Relaxed structures: SrPdP

In SrPdP, one Pd atom in 8 was replaced by Co, Ag or In. All runs used one cell of 24 atoms, in which the atoms and the lattice relaxed.

SrPdP (P213), relaxed in r2SCAN+rVV10:
{"group": "P2_13", "cell": {"a": 6.398}, "sites": [["P", "4a", 0.1784, 0.6784, 0.8216], ["Pd", "4a", 0.0921, 0.4079, 0.5921], ["Sr", "4a", 0.1027, 0.8973, 0.3973]]}

SrPdP (P213), relaxed in HSE06:
{"group": "P2_13", "cell": {"a": 6.419}, "sites": [["P", "4a", 0.178, 0.678, 0.822], ["Pd", "4a", 0.0928, 0.4072, 0.5928], ["Sr", "4a", 0.101, 0.899, 0.399]]}

Co substituting for Pd in SrPdP (P213), 1 in 8, relaxed in r2SCAN:
{"group": "R3", "cell": {"a": 9.045, "c": 22.095}, "sites": [["Co", "3a", 0, 0, 0.7959], ["P", "3a", 0, 0, 0.0918], ["P", "3a", 0, 0, 0.5849], ["P", "9b", 0.1169, 0.7365, 0.9712], ["P", "9b", 0.1349, 0.7275, 0.4702], ["Pd", "3a", 0, 0, 0.2972], ["Pd", "9b", 0.0378, 0.7657, 0.0699], ["Pd", "9b", 0.0465, 0.7709, 0.5655], ["Sr", "3a", 0, 0, 0.4459], ["Sr", "3a", 0, 0, 0.9484], ["Sr", "9b", 0.0962, 0.4031, 0.8524], ["Sr", "9b", 0.0994, 0.4071, 0.3494]]}

Co substituting for Pd in SrPdP (P213), 1 in 8, relaxed in PBEsol:
{"group": "R3", "cell": {"a": 8.958, "c": 21.895}, "sites": [["Co", "3a", 0, 0, 0.7954], ["P", "3a", 0, 0, 0.0914], ["P", "3a", 0, 0, 0.5856], ["P", "9b", 0.117, 0.7366, 0.9711], ["P", "9b", 0.1338, 0.728, 0.4703], ["Pd", "3a", 0, 0, 0.2969], ["Pd", "9b", 0.039, 0.7666, 0.0698], ["Pd", "9b", 0.0465, 0.7712, 0.5658], ["Sr", "3a", 0, 0, 0.4465], ["Sr", "3a", 0, 0, 0.9484], ["Sr", "9b", 0.0966, 0.4025, 0.8521], ["Sr", "9b", 0.0996, 0.4067, 0.3496]]}

Co substituting for Pd in SrPdP (P213), 1 in 8, relaxed in r2SCAN+rVV10:
{"group": "R3", "cell": {"a": 9.006, "c": 22.004}, "sites": [["Co", "3a", 0, 0, 0.7957], ["P", "3a", 0, 0, 0.0919], ["P", "3a", 0, 0, 0.5851], ["P", "9b", 0.117, 0.7368, 0.9711], ["P", "9b", 0.1348, 0.7278, 0.4702], ["Pd", "3a", 0, 0, 0.297], ["Pd", "9b", 0.0384, 0.766, 0.07], ["Pd", "9b", 0.0465, 0.7709, 0.5656], ["Sr", "3a", 0, 0, 0.4456], ["Sr", "3a", 0, 0, 0.9479], ["Sr", "9b", 0.0956, 0.4036, 0.8525], ["Sr", "9b", 0.0987, 0.4076, 0.3496]]}

Co substituting for Pd in SrPdP (P213), 1 in 8, relaxed in HSE06:
{"group": "R3", "cell": {"a": 9.039, "c": 22.048}, "sites": [["Co", "3a", 0, 0, 0.7957], ["P", "3a", 0, 0, 0.0922], ["P", "3a", 0, 0, 0.5849], ["P", "9b", 0.1171, 0.7367, 0.9711], ["P", "9b", 0.1356, 0.7255, 0.4705], ["Pd", "3a", 0, 0, 0.2975], ["Pd", "9b", 0.0358, 0.7643, 0.07], ["Pd", "9b", 0.0468, 0.7708, 0.5652], ["Sr", "3a", 0, 0, 0.4463], ["Sr", "3a", 0, 0, 0.9489], ["Sr", "9b", 0.0964, 0.4033, 0.8525], ["Sr", "9b", 0.1005, 0.4064, 0.3489]]}

Ag substituting for Pd in SrPdP (P213), 1 in 8, relaxed in r2SCAN:
{"group": "R3", "cell": {"a": 9.126, "c": 22.353}, "sites": [["Ag", "3a", 0, 0, 0.7971], ["P", "3a", 0, 0, 0.0882], ["P", "3a", 0, 0, 0.5919], ["P", "9b", 0.1112, 0.7431, 0.4702], ["P", "9b", 0.1203, 0.7386, 0.9697], ["Pd", "3a", 0, 0, 0.2959], ["Pd", "9b", 0.0422, 0.7726, 0.5693], ["Pd", "9b", 0.0438, 0.7733, 0.0666], ["Sr", "3a", 0, 0, 0.4506], ["Sr", "3a", 0, 0, 0.9512], ["Sr", "9b", 0.0977, 0.396, 0.3501], ["Sr", "9b", 0.1007, 0.4008, 0.8492]]}

Ag substituting for Pd in SrPdP (P213), 1 in 8, relaxed in PBEsol:
{"group": "R3", "cell": {"a": 9.035, "c": 22.132}, "sites": [["Ag", "3a", 0, 0, 0.7971], ["P", "3a", 0, 0, 0.0885], ["P", "3a", 0, 0, 0.5916], ["P", "9b", 0.1119, 0.7431, 0.4701], ["P", "9b", 0.1203, 0.7388, 0.9698], ["Pd", "3a", 0, 0, 0.2958], ["Pd", "9b", 0.0428, 0.7727, 0.5692], ["Pd", "9b", 0.0441, 0.7734, 0.0668], ["Sr", "3a", 0, 0, 0.4506], ["Sr", "3a", 0, 0, 0.9513], ["Sr", "9b", 0.0981, 0.3962, 0.35], ["Sr", "9b", 0.1009, 0.4004, 0.8492]]}

Ag substituting for Pd in SrPdP (P213), 1 in 8, relaxed in r2SCAN+rVV10:
{"group": "R3", "cell": {"a": 9.085, "c": 22.252}, "sites": [["Ag", "3a", 0, 0, 0.7971], ["P", "3a", 0, 0, 0.0883], ["P", "3a", 0, 0, 0.5919], ["P", "9b", 0.1117, 0.7433, 0.4702], ["P", "9b", 0.1204, 0.7388, 0.9697], ["Pd", "3a", 0, 0, 0.2959], ["Pd", "9b", 0.0425, 0.7727, 0.5693], ["Pd", "9b", 0.0438, 0.7732, 0.0667], ["Sr", "3a", 0, 0, 0.45], ["Sr", "3a", 0, 0, 0.9506], ["Sr", "9b", 0.0971, 0.3969, 0.3502], ["Sr", "9b", 0.1, 0.4015, 0.8494]]}

Ag substituting for Pd in SrPdP (P213), 1 in 8, relaxed in HSE06:
{"group": "R3", "cell": {"a": 9.121, "c": 22.34}, "sites": [["Ag", "3a", 0, 0, 0.7975], ["P", "3a", 0, 0, 0.0878], ["P", "3a", 0, 0, 0.592], ["P", "9b", 0.1106, 0.7437, 0.4702], ["P", "9b", 0.1204, 0.7382, 0.9697], ["Pd", "3a", 0, 0, 0.2961], ["Pd", "9b", 0.0412, 0.7723, 0.5694], ["Pd", "9b", 0.0435, 0.7733, 0.0664], ["Sr", "3a", 0, 0, 0.4512], ["Sr", "3a", 0, 0, 0.9515], ["Sr", "9b", 0.0979, 0.3952, 0.3501], ["Sr", "9b", 0.1015, 0.4002, 0.8489]]}

In substituting for Pd in SrPdP (P213), 1 in 8, relaxed in r2SCAN:
{"group": "R3", "cell": {"a": 9.152, "c": 22.626}, "sites": [["In", "3a", 0, 0, 0.7809], ["P", "3a", 0, 0, 0.0911], ["P", "3a", 0, 0, 0.5899], ["P", "9b", 0.1078, 0.7454, 0.4731], ["P", "9b", 0.119, 0.7384, 0.9705], ["Pd", "3a", 0, 0, 0.296], ["Pd", "9b", 0.0412, 0.7741, 0.5711], ["Pd", "9b", 0.0418, 0.7716, 0.0669], ["Sr", "3a", 0, 0, 0.4501], ["Sr", "3a", 0, 0, 0.9535], ["Sr", "9b", 0.0954, 0.3913, 0.3477], ["Sr", "9b", 0.1032, 0.404, 0.8502]]}

In substituting for Pd in SrPdP (P213), 1 in 8, relaxed in PBEsol:
{"group": "R3", "cell": {"a": 9.069, "c": 22.361}, "sites": [["In", "3a", 0, 0, 0.7812], ["P", "3a", 0, 0, 0.0909], ["P", "3a", 0, 0, 0.591], ["P", "9b", 0.1069, 0.7458, 0.4728], ["P", "9b", 0.1194, 0.7385, 0.9705], ["Pd", "3a", 0, 0, 0.2958], ["Pd", "9b", 0.0414, 0.7717, 0.0669], ["Pd", "9b", 0.0417, 0.7743, 0.5711], ["Sr", "3a", 0, 0, 0.4505], ["Sr", "3a", 0, 0, 0.953], ["Sr", "9b", 0.0952, 0.3906, 0.3479], ["Sr", "9b", 0.1034, 0.4034, 0.8501]]}

In substituting for Pd in SrPdP (P213), 1 in 8, relaxed in r2SCAN+rVV10:
{"group": "R3", "cell": {"a": 9.114, "c": 22.509}, "sites": [["In", "3a", 0, 0, 0.7812], ["P", "3a", 0, 0, 0.0911], ["P", "3a", 0, 0, 0.5901], ["P", "9b", 0.1082, 0.7459, 0.4729], ["P", "9b", 0.1192, 0.7385, 0.9705], ["Pd", "3a", 0, 0, 0.2959], ["Pd", "9b", 0.0414, 0.7714, 0.067], ["Pd", "9b", 0.0417, 0.7743, 0.5711], ["Sr", "3a", 0, 0, 0.4494], ["Sr", "3a", 0, 0, 0.9527], ["Sr", "9b", 0.0946, 0.3917, 0.3479], ["Sr", "9b", 0.1024, 0.4046, 0.8504]]}

In substituting for Pd in SrPdP (P213), 1 in 8, relaxed in HSE06:
{"group": "R3", "cell": {"a": 9.152, "c": 22.56}, "sites": [["In", "3a", 0, 0, 0.7833], ["P", "3a", 0, 0, 0.0915], ["P", "3a", 0, 0, 0.5897], ["P", "9b", 0.11, 0.7476, 0.4725], ["P", "9b", 0.1193, 0.7379, 0.9704], ["Pd", "3a", 0, 0, 0.2961], ["Pd", "9b", 0.0408, 0.7742, 0.571], ["Pd", "9b", 0.0409, 0.771, 0.0668], ["Sr", "3a", 0, 0, 0.4502], ["Sr", "3a", 0, 0, 0.9542], ["Sr", "9b", 0.0953, 0.3906, 0.3477], ["Sr", "9b", 0.1051, 0.4037, 0.8499]]}
